Crystal record: B3N2P (I-4m2)

The starting structure is that of BN (F-43m), with 1/3 of the N replaced by P in one ordered arrangement.

The geometry is from PBEsol (Quantum ESPRESSO, 80 Ry cutoff) under symmetry constraints. Single-point runs followed with G0W0@PBEsol (VASP).

Computing times, on virtual CPUs of a shared server
Method | k-points | One run
PBEsol (Quantum ESPRESSO) | 9×9×9 | not given
GLLB-SC (GPAW) | 9×9×9 | 3.4 min on 2 CPUs
HSE06@PBE (GPAW) | 5×5×5 | 4.6 min on 2 CPUs
G0W0@PBEsol (VASP) | 4×4×4 | not given
One run is the wall time to compute the 6-atom cell from scratch, at fixed geometry with those k-points, plus any analysis of its bands, orbitals and charges, which differs between methods.

The G0W0@PBEsol gap is rough, as its k-mesh is coarse. The formation energy's elemental references include orthorhombic P. A mobility here is the drift mobility that phonons alone allow, with no impurities, defects or alloy disorder; a Hall mobility can be 0.6 to 2 times that. It is from the Boltzmann equation at the PBEsol geometry, with bands fitted to a separate HSE06 run and spin–orbit coupling added. The phonons and couplings are PBE's, but their electric fields are screened by a lower permittivity, from a rule tuned to measured ones. In tests it was 0.7 to 1.1 times the highest measured mobility for the purest crystals (Si, Ge, GaAs and InP), and 0.5 to 3 times it for most others. A change of under about 10% can be numerical. For holes, two kinds of valley lie so close in energy that HSE06's usual error could change the mobility greatly.

The crystal is tetragonal, I-4m2 (No. 119), with a = 2.773 Å, c = 11.862 Å. Its sites are B 4e (0, 0, 0.1448), 2b (0, 0, 1/2); N 4f (1/2, 0, 0.0722); P 2c (0, 1/2, 1/4).

At 0 K, PBEsol finds no imaginary vibration at the zone centre.

Property | Method and value
Band gap (eV) | PBEsol gives 1.14, G0W0@PBEsol gives 2.11
Formation energy (eV/atom) | PBEsol gives −0.623
Volume per atom (Å³) | PBEsol gives 7.60
Electron mobility at 300 K (mean over directions), in cm²/(V s) | PBEsol gives 493

In PBEsol the gap is indirect; the valence edge is mainly P p and B p; the conduction edge is mainly B p and N s. The tight-binding model GFN1-xTB disagrees on the band gap, giving 3.24 eV.